Relaxed structures from a DFT study of Hf on Y's site in YOF (R-3m)

They can include metastable forms and reference structures, such as a clean host or a free molecule. Learned potentials proposed many of the starting structures, and made any amorphous part.

A periodic cell (F44HfO44Y43, charge -1), relaxed in r2SCAN:
132
Lattice="-1.8981 -1.0959 12.5995 -11.3886 2.1917 -6.2998 3.7962 -10.9587 -6.2998" pbc="T T T"
O -7.498 -8.718 -10.32
O -7.576 -4.362 -8.616
O -5.87 -7.785 -8.535
Hf -7.785 -8.884 -8.263
Y -3.837 -8.788 -8.021
Y -5.726 -5.525 -8.024
F -1.904 -9.871 -6.992
F -3.833 -6.606 -7.026
F -9.463 -3.264 -6.989
F -7.583 -6.411 -6.923
F -7.547 -8.753 -5.831
F 0.005 -8.761 -5.629
F -3.762 -8.723 -5.595
F -9.519 -5.454 -5.597
F -5.637 -5.471 -5.59
F -1.907 -5.5 -5.629
F -7.588 -2.18 -5.606
F -9.481 1.099 -5.619
Y -5.686 -9.861 -4.603
Y -1.909 -9.847 -4.566
Y -7.578 -6.578 -4.605
Y -3.783 -6.572 -4.561
Y 0.022 -6.59 -4.562
Y -9.491 -3.275 -4.558
Y -5.679 -3.289 -4.565
Y -7.6 -0.008 -4.563
Y 1.898 -9.95 -4.528
O -5.703 -7.681 -4.022
O -1.878 -7.655 -3.998
O 1.904 -7.693 -4.001
O -7.578 -4.389 -4.021
O -3.771 -4.378 -4
O -9.502 -1.089 -3.994
O -5.674 -1.1 -4.019
O -5.684 -9.864 -2.295
O -1.888 -9.867 -2.29
O -7.584 -6.581 -2.299
O -3.793 -6.583 -2.296
O 0.011 -6.555 -2.286
O -9.47 -3.306 -2.291
O -5.679 -3.295 -2.293
O -1.879 -3.284 -2.299
O -7.55 -0.018 -2.313
O -3.779 -0.002 -2.3
O 2.041 -9.782 -2.194
O -11.238 0.074 -2.187
Y -1.882 -1.095 -1.752
Y -9.48 -7.672 -1.735
Y -5.688 -7.679 -1.745
Y -1.874 -7.687 -1.738
Y 1.925 -7.622 -1.72
Y -7.58 -4.4 -1.744
Y -3.778 -4.383 -1.726
Y 0.01 -4.372 -1.737
Y -9.428 -1.112 -1.718
Y -5.664 -1.101 -1.734
F -7.579 -8.767 -0.687
F -3.788 -8.768 -0.684
F 0.032 -8.776 -0.711
F -9.483 -5.489 -0.69
F -5.686 -5.485 -0.691
F -1.895 -5.487 -0.692
F -7.564 -2.209 -0.683
F -3.773 -2.196 -0.689
F 0.013 -2.187 -0.683
F -9.321 1 -0.619
F -1.88 -1.095 0.627
F 0.024 -10.964 0.669
F -9.478 -7.681 0.677
F -5.678 -7.671 0.676
F -1.881 -7.695 0.678
F -7.585 -4.409 0.687
F -3.792 -4.392 0.685
F 0.017 -4.394 0.669
F -9.482 -1.146 0.701
F -5.68 -1.104 0.683
Y -7.56 -8.757 1.731
Y -3.792 -8.776 1.75
Y 0.017 -8.776 1.719
Y -9.49 -5.498 1.732
Y -5.682 -5.473 1.747
Y -1.888 -5.51 1.735
Y -11.375 -2.188 1.71
Y -7.569 -2.2 1.735
Y -3.715 -2.154 1.789
Y -0.069 -2.16 1.775
O -5.704 -9.853 2.318
O -1.887 -9.868 2.286
O 1.933 -9.874 2.267
O -7.582 -6.604 2.312
O -3.795 -6.59 2.289
O 0.009 -6.586 2.295
O -1.874 -3.382 2.261
O -9.484 -3.296 2.283
O -5.683 -3.296 2.291
O -11.375 0.025 2.267
O -7.596 -0.002 2.278
O -3.857 0.055 2.263
O -3.793 -8.779 4.017
O 0.015 -8.778 3.994
O -5.7 -5.501 4.017
O -1.897 -5.482 4.011
O -11.381 -2.176 3.986
O -7.59 -2.19 4.005
O -3.862 -2.239 4.051
Y -9.479 -3.278 4.549
Y -1.884 -3.195 4.508
Y -3.701 -0.047 4.509
Y -1.891 -9.867 4.569
Y -3.786 -6.573 4.563
Y -0.002 -6.565 4.558
Y -5.709 -3.313 4.568
Y -11.373 0.005 4.563
Y -7.569 0.005 4.558
F 0.011 -10.965 5.616
F -1.882 -7.675 5.61
F -7.609 -4.402 5.62
F -3.782 -4.396 5.619
F 0.012 -4.37 5.586
F -9.484 -1.097 5.609
F -5.696 -1.089 5.623
F -1.836 -1.065 5.636
F 0.013 -6.577 6.979
F -5.688 -3.298 6.982
F -1.883 -3.271 6.965
F -7.606 0.007 6.996
Y -3.778 -4.385 8.015
Y -5.683 -1.095 8.015
Y -1.877 -1.092 8.017
O -1.887 -5.478 8.572
O -3.777 -2.189 8.574
O -1.882 -1.094 10.298

A periodic cell (F44HfO44Y43, charge -1), relaxed in r2SCAN:
132
Lattice="-1.8981 -1.0959 12.5995 -11.3886 2.1917 -6.2998 3.7962 -10.9587 -6.2998" pbc="T T T"
O -7.596 -8.871 -10.323
O -5.69 -7.835 -8.501
O -7.592 -4.316 -8.538
Hf -7.595 -8.541 -8.277
Y -5.775 -5.546 -8.086
Y -3.761 -8.807 -8.013
F -1.889 -9.888 -6.983
F -7.595 -6.675 -6.961
F -3.82 -6.597 -7.003
F -9.497 -3.293 -6.972
F -7.588 -8.804 -5.738
F -3.762 -8.757 -5.594
F -0.011 -8.776 -5.622
F -9.472 -5.496 -5.625
F -5.72 -5.499 -5.627
F -1.922 -5.483 -5.623
F -7.605 -2.184 -5.595
F -9.496 1.093 -5.611
Y -5.702 -9.872 -4.597
Y -1.885 -9.873 -4.555
Y -7.591 -6.596 -4.57
Y -3.808 -6.589 -4.574
Y -0.027 -6.571 -4.562
Y -9.486 -3.298 -4.559
Y -5.7 -3.299 -4.574
Y -7.601 0.014 -4.559
Y 1.963 -9.814 -4.529
O -5.707 -7.689 -4.016
O -1.907 -7.676 -4
O 1.814 -7.636 -4.04
O -7.597 -4.397 -4.005
O -3.805 -4.395 -4.009
O -9.51 -1.096 -3.985
O -5.691 -1.105 -4.013
O -5.697 -9.867 -2.292
O -1.913 -9.873 -2.286
O -7.59 -6.583 -2.292
O -3.801 -6.586 -2.295
O 0.005 -6.589 -2.28
O -9.49 -3.28 -2.28
O -5.698 -3.298 -2.291
O -1.901 -3.296 -2.287
O -7.574 -0.022 -2.307
O -3.79 -0.008 -2.289
O 1.89 -10.023 -2.202
O -11.386 0.203 -2.247
Y 1.979 -7.733 -1.786
Y -9.488 -7.68 -1.748
Y -5.694 -7.684 -1.727
Y -1.882 -7.679 -1.732
Y -7.603 -4.385 -1.723
Y -3.797 -4.396 -1.736
Y 0.007 -4.412 -1.732
Y -5.69 -1.114 -1.738
Y -1.89 -1.1 -1.729
Y -9.504 -1.046 -1.72
F -7.592 -8.77 -0.677
F -3.792 -8.773 -0.681
F 0.019 -8.791 -0.701
F -9.492 -5.49 -0.683
F -5.684 -5.478 -0.685
F -1.903 -5.491 -0.681
F -7.594 -2.181 -0.686
F -3.796 -2.2 -0.688
F -0.002 -2.204 -0.679
F -9.372 1.021 -0.625
F -9.49 -7.684 0.628
F -0.033 -10.95 0.709
F -5.682 -7.676 0.678
F -1.885 -7.68 0.688
F -7.592 -4.385 0.678
F -3.767 -4.373 0.692
F -0.006 -4.402 0.689
F -9.502 -1.143 0.707
F -5.683 -1.102 0.69
F -1.897 -1.1 0.683
Y -3.81 -8.773 1.745
Y 0.003 -8.774 1.722
Y -5.666 -5.469 1.737
Y -11.38 -2.213 1.745
Y -7.603 -2.214 1.738
Y -3.789 -2.175 1.743
Y 0.001 -2.226 1.733
Y -7.658 -8.72 1.772
Y -9.488 -5.569 1.793
Y -1.89 -5.483 1.757
O -5.707 -9.854 2.307
O -1.902 -9.864 2.299
O 1.91 -9.881 2.275
O -3.777 -6.582 2.295
O 0.008 -6.584 2.294
O -7.504 -6.544 2.264
O -9.492 -3.311 2.304
O -5.693 -3.285 2.287
O -1.878 -3.283 2.32
O -11.384 0.003 2.289
O -7.598 -0.009 2.283
O -3.781 0.006 2.308
O -3.781 -8.77 4.021
O 0.009 -8.771 3.999
O -5.696 -5.49 4.016
O -1.892 -5.47 4.022
O -11.396 -2.187 4.012
O -7.59 -2.194 4.012
O -3.813 -2.215 4.001
Y -1.887 -9.864 4.573
Y -3.805 -6.573 4.569
Y 0.005 -6.572 4.576
Y -9.494 -3.276 4.575
Y -5.707 -3.319 4.565
Y -1.883 -3.237 4.584
Y -11.391 0.004 4.569
Y -7.601 -0.003 4.557
Y -3.831 -0.045 4.586
F 0.004 -10.96 5.619
F -1.893 -7.671 5.615
F -7.592 -4.391 5.629
F -3.786 -4.377 5.622
F 0.003 -4.329 5.577
F -9.492 -1.089 5.623
F -5.709 -1.114 5.628
F -2.007 -1.164 5.673
F 0 -6.55 6.97
F -5.691 -3.299 6.994
F -1.886 -3.329 7.008
F -7.6 0 6.995
Y -3.796 -4.387 8.039
Y -5.695 -1.1 8.041
Y -1.883 -1.108 8.002
O -1.906 -5.488 8.6
O -3.79 -2.197 8.59
O -1.896 -1.102 10.307

A periodic cell (F22HfO22Y21, charge +1), relaxed in HSE06:
66
Lattice="7.5924 -6.5752 0 -7.5924 -2.1917 6.2998 -1.8981 -7.6711 -6.2998" pbc="T T T"
F -0.03 -8.759 -5.593
Y 3.781 -13.144 -4.584
Y -1.901 -9.87 -4.579
Y 1.885 -9.862 -4.542
O 3.783 -10.991 -3.979
O -0.032 -10.947 -3.967
O 1.867 -7.653 -3.977
O -1.905 -7.665 -3.938
O -0.003 -13.151 -2.288
O -5.701 -9.862 -2.294
O 1.908 -9.865 -2.285
O 5.694 -9.853 -2.309
O -1.895 -9.69 -2.257
O -3.646 -6.66 -2.257
O -0.152 -6.665 -2.261
Hf -1.9 -7.673 -1.858
Y 5.693 -7.656 -1.756
Y -3.82 -10.957 -1.724
Y 0.019 -10.952 -1.722
Y 3.82 -10.949 -1.725
Y -5.697 -7.688 -1.725
Y 1.905 -7.686 -1.725
Y -0.013 -4.376 -1.731
F 1.95 -12.076 -0.731
F -5.704 -12.042 -0.68
F -1.907 -12 -0.72
F -7.589 -8.767 -0.682
F -3.789 -8.769 -0.707
F 0.001 -8.766 -0.698
F 3.804 -8.768 -0.689
F -1.895 -5.477 -0.711
F 1.845 -5.508 -0.734
F -0.006 -2.2 -0.69
F -1.899 -7.666 0.536
F -1.903 -14.247 0.688
F -3.818 -10.97 0.717
F 0.023 -10.994 0.684
F -5.698 -7.678 0.687
F 1.922 -7.66 0.703
F 5.714 -7.658 0.702
F -3.778 -4.371 0.701
F 0.002 -4.374 0.693
F 3.757 -4.385 0.691
Y -1.9 -12.056 1.744
Y -7.588 -8.765 1.716
Y -3.798 -8.768 1.734
Y 0.005 -8.766 1.726
Y -1.897 -5.477 1.737
Y 3.801 -8.763 1.753
Y -5.687 -5.484 1.751
Y 1.892 -5.478 1.759
O -1.893 -9.851 2.273
O 1.902 -9.864 2.292
O -7.59 -6.611 2.32
O -3.781 -6.585 2.284
O -0.014 -6.579 2.285
O 3.821 -6.549 2.328
O -1.867 -3.273 2.327
O -3.798 -8.771 3.999
O -0.004 -8.762 3.998
O -5.699 -5.483 3.999
O -1.907 -5.475 4.005
Y -0.009 -6.574 4.547
Y -5.705 -3.291 4.549
Y -3.8 -6.576 4.55
F -1.91 -7.665 5.625

A periodic cell (F22HfO22Y21, net moment 1 μB), relaxed in HSE06:
66
Lattice="7.5924 -6.5752 0 -7.5924 -2.1917 6.2998 -1.8981 -7.6711 -6.2998" pbc="T T T"
F -0.037 -8.756 -5.599
Y -1.921 -9.851 -4.583
Y 3.713 -13.102 -4.534
Y 1.89 -9.911 -4.511
O -0.084 -10.918 -3.983
O 3.857 -10.927 -4.027
O 1.86 -7.647 -3.982
O -1.906 -7.655 -3.941
O -0.063 -13.185 -2.266
O -5.703 -9.867 -2.299
O 1.911 -9.801 -2.266
O 5.697 -9.837 -2.313
O -1.905 -9.698 -2.261
O -0.141 -6.653 -2.26
O -3.61 -6.683 -2.225
Hf -1.875 -7.689 -1.858
Y 0.072 -10.987 -1.752
Y 3.77 -10.981 -1.77
Y 5.681 -7.66 -1.753
Y -5.697 -7.627 -1.768
Y -3.828 -10.941 -1.717
Y 1.899 -7.666 -1.722
Y -0.033 -4.366 -1.725
F 1.932 -12.066 -0.65
F -5.708 -12.042 -0.674
F -1.913 -11.991 -0.721
F -7.591 -8.776 -0.681
F -3.808 -8.774 -0.699
F -0.012 -8.773 -0.701
F 3.805 -8.761 -0.685
F 1.845 -5.49 -0.732
F -1.89 -5.448 -0.706
F -0.006 -2.197 -0.692
F -1.903 -7.655 0.511
F -1.894 -14.248 0.677
F -3.822 -10.952 0.707
F 0.017 -10.985 0.687
F -5.707 -7.673 0.686
F 1.893 -7.662 0.688
F 5.719 -7.653 0.69
F -3.783 -4.38 0.698
F 0 -4.372 0.692
F 3.747 -4.38 0.653
Y -1.882 -12.037 1.735
Y -7.593 -8.766 1.704
Y -3.816 -8.772 1.719
Y 0.002 -8.753 1.721
Y 3.794 -8.786 1.741
Y -1.894 -5.474 1.724
Y -5.689 -5.484 1.755
Y 1.927 -5.459 1.791
O 1.886 -9.864 2.292
O -1.9 -9.828 2.267
O -7.582 -6.61 2.324
O -3.784 -6.586 2.278
O -0.027 -6.579 2.283
O 3.799 -6.643 2.279
O -1.869 -3.279 2.323
O -3.805 -8.764 3.995
O -0.011 -8.766 4.002
O -5.698 -5.477 4.003
O -1.919 -5.467 4.002
Y -3.802 -6.57 4.543
Y -0.034 -6.583 4.557
Y -5.697 -3.274 4.554
F -1.927 -7.659 5.629

A periodic cell (F22HfO22Y21, charge -1), relaxed in HSE06:
66
Lattice="7.5924 -6.5752 0 -7.5924 -2.1917 6.2998 -1.8981 -7.6711 -6.2998" pbc="T T T"
F -0.048 -8.754 -5.594
Y -1.938 -9.841 -4.571
Y 3.655 -13.07 -4.479
Y 1.893 -9.98 -4.461
O -0.13 -10.894 -3.991
O 3.908 -10.895 -4.049
O 1.855 -7.642 -3.972
O -1.9 -7.652 -3.928
O -5.701 -9.877 -2.287
O 5.704 -9.83 -2.305
O -1.923 -9.708 -2.258
O -0.105 -13.222 -2.225
O 1.915 -9.75 -2.221
O -3.579 -6.702 -2.188
O -0.136 -6.639 -2.247
Hf -1.859 -7.71 -1.85
Y 0.133 -11.031 -1.777
Y 3.718 -11.018 -1.796
Y -5.691 -7.568 -1.796
Y -3.828 -10.935 -1.704
Y 5.673 -7.668 -1.74
Y 1.895 -7.649 -1.711
Y -0.046 -4.362 -1.711
F -5.711 -12.043 -0.658
F -1.916 -11.99 -0.705
F -7.59 -8.791 -0.667
F -3.804 -8.775 -0.679
F -0.048 -8.763 -0.702
F 3.815 -8.75 -0.664
F 1.848 -5.481 -0.72
F -1.89 -5.434 -0.688
F -0.005 -2.199 -0.685
F 1.928 -12.07 -0.588
F -1.905 -7.644 0.531
F 3.747 -4.382 0.622
F -1.882 -14.251 0.68
F 0.023 -10.972 0.695
F -3.824 -10.941 0.71
F -5.708 -7.675 0.697
F 1.868 -7.676 0.684
F 5.728 -7.654 0.691
F -3.789 -4.39 0.71
F -0.005 -4.375 0.695
Y -1.866 -12.024 1.738
Y -7.594 -8.772 1.709
Y -3.829 -8.783 1.723
Y 3.792 -8.809 1.746
Y 0.002 -8.744 1.733
Y -1.883 -5.476 1.729
Y -5.69 -5.485 1.774
Y 1.983 -5.428 1.84
O 1.879 -9.867 2.307
O -1.903 -9.816 2.274
O 3.789 -6.705 2.255
O -7.575 -6.609 2.332
O -3.787 -6.589 2.286
O -0.031 -6.582 2.297
O -1.876 -3.289 2.327
O -3.805 -8.759 4.003
O -0.014 -8.774 4.016
O -5.698 -5.476 4.018
O -1.928 -5.464 4.012
Y -3.803 -6.566 4.549
Y -0.053 -6.591 4.574
Y -5.688 -3.267 4.572
F -1.936 -7.66 5.637

A periodic cell (F22HfO22Y21, net moment 1 μB), relaxed in HSE06:
66
Lattice="7.5924 -6.5752 0 -7.5924 -2.1917 6.2998 -1.8981 -7.6711 -6.2998" pbc="T T T"
F -0.019 -8.772 -5.602
Y 3.785 -13.178 -4.55
Y 1.887 -9.865 -4.552
Y -1.93 -9.859 -4.549
O 3.783 -10.975 -3.999
O -0.011 -10.948 -3.974
O 1.877 -7.653 -3.977
O -1.856 -7.642 -4.003
O 0.002 -13.164 -2.288
O -5.733 -9.885 -2.274
O 1.915 -9.855 -2.296
O 5.695 -9.835 -2.325
O -0.172 -6.675 -2.262
O -1.807 -9.789 -2.236
O -3.673 -6.535 -2.23
Hf -2.036 -7.759 -1.919
Y -3.804 -10.925 -1.762
Y -5.656 -7.699 -1.757
Y 5.689 -7.652 -1.754
Y 0.046 -10.971 -1.719
Y 3.822 -10.917 -1.721
Y 1.856 -7.682 -1.721
Y -0.038 -4.408 -1.729
F 1.933 -12.069 -0.712
F -5.694 -12.049 -0.683
F -1.907 -12.022 -0.706
F -7.587 -8.766 -0.679
F 3.805 -8.757 -0.679
F -3.745 -8.746 -0.693
F 1.837 -5.51 -0.734
F -1.899 -5.372 -0.653
F -0.022 -2.202 -0.683
F 0.059 -8.813 -0.648
F -1.901 -7.657 0.542
F -1.9 -14.241 0.687
F 0.011 -11.013 0.709
F -3.813 -10.944 0.7
F -5.673 -7.677 0.679
F 1.928 -7.652 0.713
F 5.702 -7.662 0.681
F -3.819 -4.362 0.718
F 0.027 -4.37 0.708
F 3.754 -4.388 0.679
Y -1.906 -12.06 1.734
Y -7.58 -8.76 1.731
Y 0.006 -8.762 1.721
Y -1.9 -5.495 1.722
Y -3.795 -8.762 1.753
Y 3.822 -8.746 1.777
Y -5.689 -5.476 1.758
Y 1.881 -5.466 1.757
O 1.89 -9.857 2.303
O -1.896 -9.842 2.274
O -7.588 -6.607 2.322
O -3.788 -6.584 2.294
O -0.016 -6.585 2.29
O 3.781 -6.53 2.309
O -1.88 -3.325 2.298
O -3.808 -8.767 4.008
O -0.011 -8.759 4.008
O -5.704 -5.49 4.008
O -1.904 -5.475 4.006
Y -3.796 -6.567 4.56
Y -0.007 -6.568 4.557
Y -5.72 -3.297 4.563
F -1.91 -7.665 5.629

A periodic cell (F22HfO22Y21, charge +1), relaxed in DD-RSH-CAM:
66
Lattice="7.5924 -6.5752 0 -7.5924 -2.1917 6.2998 -1.8981 -7.6711 -6.2998" pbc="T T T"
F -0.031 -8.759 -5.59
Y 3.781 -13.144 -4.586
Y -1.901 -9.869 -4.58
Y 1.886 -9.862 -4.541
O 1.924 -14.22 -3.97
O 3.783 -10.993 -3.977
O -0.033 -10.946 -3.965
O 1.864 -7.653 -3.975
O -1.905 -7.665 -3.932
O -0.003 -13.151 -2.289
O -5.7 -9.862 -2.295
O 1.907 -9.865 -2.287
O 5.694 -9.853 -2.31
O -1.895 -9.684 -2.259
O -3.641 -6.663 -2.259
O -0.158 -6.668 -2.263
Hf -1.9 -7.673 -1.858
Y 5.693 -7.657 -1.757
Y -3.821 -10.957 -1.724
Y 0.02 -10.952 -1.722
Y 3.82 -10.948 -1.724
Y -5.698 -7.689 -1.725
Y 1.906 -7.686 -1.725
Y -0.013 -4.375 -1.731
F 1.951 -12.077 -0.734
F -5.703 -12.042 -0.681
F -1.908 -11.999 -0.722
F -7.589 -8.767 -0.682
F -3.789 -8.769 -0.709
F 0.001 -8.766 -0.7
F 3.804 -8.768 -0.69
F -1.895 -5.477 -0.714
F 1.843 -5.509 -0.737
F -0.005 -2.2 -0.69
F -1.899 -7.665 0.532
F -1.903 -14.247 0.69
F -3.819 -10.97 0.719
F 0.023 -10.994 0.684
F -5.698 -7.678 0.688
F 1.922 -7.66 0.704
F 5.715 -7.658 0.705
F -3.777 -4.371 0.702
F 0.001 -4.373 0.694
F 3.756 -4.385 0.692
Y -1.9 -12.056 1.745
Y -7.588 -8.765 1.715
Y -3.799 -8.768 1.735
Y 0.006 -8.766 1.727
Y -1.897 -5.475 1.737
Y 3.801 -8.763 1.753
Y -5.687 -5.484 1.752
Y 1.892 -5.478 1.759
O -1.893 -9.85 2.274
O 1.902 -9.864 2.293
O -7.59 -6.613 2.322
O -3.781 -6.585 2.284
O -0.015 -6.579 2.285
O -1.866 -3.271 2.329
O -3.798 -8.771 3.998
O -0.004 -8.762 3.998
O -5.699 -5.484 3.997
O -1.906 -5.475 4.004
Y -3.8 -6.576 4.549
Y -0.009 -6.575 4.546
Y -5.705 -3.291 4.548
F -1.91 -7.666 5.624

A periodic cell (F22HfO22Y21, net moment 1 μB), relaxed in DD-RSH-CAM:
66
Lattice="7.5924 -6.5752 0 -7.5924 -2.1917 6.2998 -1.8981 -7.6711 -6.2998" pbc="T T T"
F -0.039 -8.755 -5.597
Y -1.921 -9.851 -4.585
Y 3.708 -13.099 -4.533
Y 1.892 -9.915 -4.509
O -0.088 -10.915 -3.981
O 3.862 -10.926 -4.026
O 1.858 -7.646 -3.979
O -1.905 -7.657 -3.935
O -0.067 -13.187 -2.267
O -5.702 -9.868 -2.3
O 1.91 -9.797 -2.266
O 5.698 -9.837 -2.314
O -1.906 -9.691 -2.263
O -0.145 -6.657 -2.261
O -3.602 -6.688 -2.227
Hf -1.875 -7.689 -1.857
Y 0.077 -10.989 -1.753
Y 3.766 -10.982 -1.771
Y 5.68 -7.66 -1.753
Y -5.698 -7.623 -1.77
Y -3.829 -10.941 -1.717
Y 1.9 -7.668 -1.721
Y -0.034 -4.365 -1.725
F -5.708 -12.041 -0.676
F -1.913 -11.989 -0.723
F -7.591 -8.778 -0.681
F -3.808 -8.775 -0.7
F -0.013 -8.772 -0.702
F 3.806 -8.76 -0.684
F 1.842 -5.491 -0.737
F -1.889 -5.447 -0.707
F -0.005 -2.197 -0.693
F 1.933 -12.067 -0.645
F -1.903 -7.655 0.506
F 3.746 -4.381 0.649
F -1.893 -14.249 0.678
F 0.016 -10.986 0.689
F -3.822 -10.95 0.708
F -5.707 -7.674 0.689
F 1.892 -7.663 0.688
F 5.722 -7.654 0.692
F -3.782 -4.379 0.702
F 0 -4.372 0.692
Y -1.884 -12.037 1.735
Y -7.593 -8.766 1.702
Y -3.817 -8.773 1.719
Y 0.004 -8.753 1.722
Y 3.793 -8.785 1.741
Y -1.894 -5.472 1.724
Y -5.689 -5.484 1.754
Y 1.931 -5.458 1.793
O 1.886 -9.865 2.293
O -1.9 -9.827 2.268
O -7.582 -6.611 2.326
O -3.784 -6.586 2.279
O -0.029 -6.579 2.283
O 3.8 -6.647 2.28
O -1.868 -3.276 2.325
O -3.805 -8.764 3.993
O -0.012 -8.767 4.001
O -5.698 -5.478 4.001
O -1.918 -5.467 4.001
Y -3.801 -6.57 4.543
Y -0.033 -6.584 4.557
Y -5.696 -3.274 4.554
F -1.926 -7.659 5.626

A periodic cell (F22HfO22Y21, charge -1), relaxed in DD-RSH-CAM:
66
Lattice="7.5924 -6.5752 0 -7.5924 -2.1917 6.2998 -1.8981 -7.6711 -6.2998" pbc="T T T"
F -0.053 -8.752 -5.595
Y -1.938 -9.838 -4.573
Y 3.659 -13.074 -4.482
Y 1.891 -9.98 -4.462
O -0.129 -10.894 -3.987
O 3.908 -10.896 -4.045
O 1.856 -7.639 -3.967
O -1.893 -7.655 -3.92
O -5.701 -9.884 -2.291
O 5.709 -9.827 -2.311
O -1.929 -9.697 -2.261
O -0.103 -13.225 -2.228
O 1.917 -9.748 -2.222
O -3.574 -6.706 -2.192
O -0.144 -6.644 -2.246
Hf -1.859 -7.711 -1.851
Y 0.133 -11.033 -1.777
Y 3.72 -11.019 -1.793
Y -5.688 -7.573 -1.791
Y -3.825 -10.933 -1.704
Y 5.676 -7.667 -1.739
Y 1.894 -7.643 -1.71
Y -0.043 -4.364 -1.711
F -5.709 -12.045 -0.664
F -1.919 -11.989 -0.706
F -7.593 -8.796 -0.665
F -3.805 -8.78 -0.675
F -0.049 -8.759 -0.705
F 3.815 -8.745 -0.664
F 1.847 -5.482 -0.728
F -1.887 -5.427 -0.688
F -0.005 -2.202 -0.687
F 1.927 -12.07 -0.583
F -1.906 -7.64 0.524
F 3.749 -4.384 0.619
F -1.876 -14.249 0.678
F 0.024 -10.972 0.7
F -3.821 -10.938 0.712
F -5.71 -7.675 0.703
F 1.866 -7.681 0.683
F 5.73 -7.659 0.689
F -3.792 -4.387 0.718
F -0.009 -4.371 0.695
Y -1.865 -12.024 1.735
Y -7.594 -8.773 1.71
Y -3.832 -8.781 1.724
Y 3.793 -8.808 1.745
Y 0.001 -8.744 1.732
Y -1.884 -5.474 1.728
Y -5.691 -5.486 1.775
Y 1.98 -5.427 1.839
O 1.88 -9.866 2.309
O -1.904 -9.816 2.275
O 3.79 -6.704 2.259
O -7.576 -6.609 2.334
O -3.787 -6.587 2.286
O -0.038 -6.585 2.301
O -1.875 -3.288 2.328
O -3.803 -8.762 4.001
O -0.013 -8.773 4.013
O -5.696 -5.473 4.016
O -1.93 -5.465 4.011
Y -3.806 -6.57 4.546
Y -0.053 -6.592 4.576
Y -5.688 -3.267 4.575
F -1.936 -7.658 5.63

A periodic cell (F22HfO22Y21, net moment 1 μB), relaxed in DD-RSH-CAM:
66
Lattice="7.5924 -6.5752 0 -7.5924 -2.1917 6.2998 -1.8981 -7.6711 -6.2998" pbc="T T T"
F -0.018 -8.773 -5.602
Y 3.785 -13.176 -4.552
Y -1.927 -9.86 -4.552
Y 1.888 -9.865 -4.552
O 3.784 -10.974 -3.998
O -0.009 -10.949 -3.973
O 1.875 -7.652 -3.976
O -1.857 -7.644 -4.005
O 0.002 -13.163 -2.29
O -5.731 -9.883 -2.277
O 1.916 -9.855 -2.297
O 5.695 -9.834 -2.326
O -0.176 -6.677 -2.268
O -1.803 -9.793 -2.239
O -3.674 -6.53 -2.233
Hf -2.047 -7.765 -1.923
Y -3.803 -10.927 -1.761
Y -5.657 -7.698 -1.756
Y 5.689 -7.652 -1.754
Y 0.047 -10.97 -1.718
Y 3.823 -10.917 -1.72
Y 1.853 -7.683 -1.721
Y -0.04 -4.41 -1.728
F 1.932 -12.068 -0.713
F -5.693 -12.049 -0.684
F -1.907 -12.023 -0.706
F -7.587 -8.767 -0.679
F 3.805 -8.759 -0.68
F -3.745 -8.746 -0.693
F 1.834 -5.512 -0.738
F -0.022 -2.201 -0.685
F 0.066 -8.819 -0.644
F -1.899 -5.361 -0.65
F -1.903 -7.656 0.543
F -1.9 -14.24 0.687
F 0.011 -11.014 0.711
F -3.813 -10.943 0.702
F -5.673 -7.678 0.68
F 1.929 -7.651 0.715
F 5.702 -7.661 0.683
F -3.82 -4.361 0.721
F 0.029 -4.37 0.71
F 3.753 -4.388 0.679
Y -1.905 -12.059 1.734
Y -7.583 -8.762 1.731
Y 0.006 -8.762 1.721
Y -1.9 -5.493 1.721
Y -3.797 -8.762 1.754
Y 3.821 -8.747 1.776
Y -5.69 -5.476 1.759
Y 1.883 -5.466 1.757
O 1.89 -9.858 2.305
O -1.897 -9.841 2.276
O -7.588 -6.609 2.324
O -3.788 -6.583 2.295
O -0.016 -6.584 2.29
O 3.784 -6.531 2.313
O -1.878 -3.321 2.301
O -3.808 -8.767 4.007
O -0.011 -8.759 4.007
O -5.704 -5.489 4.006
O -1.903 -5.475 4.004
Y -3.796 -6.567 4.56
Y -0.007 -6.568 4.557
Y -5.719 -3.296 4.564
F -1.91 -7.666 5.628
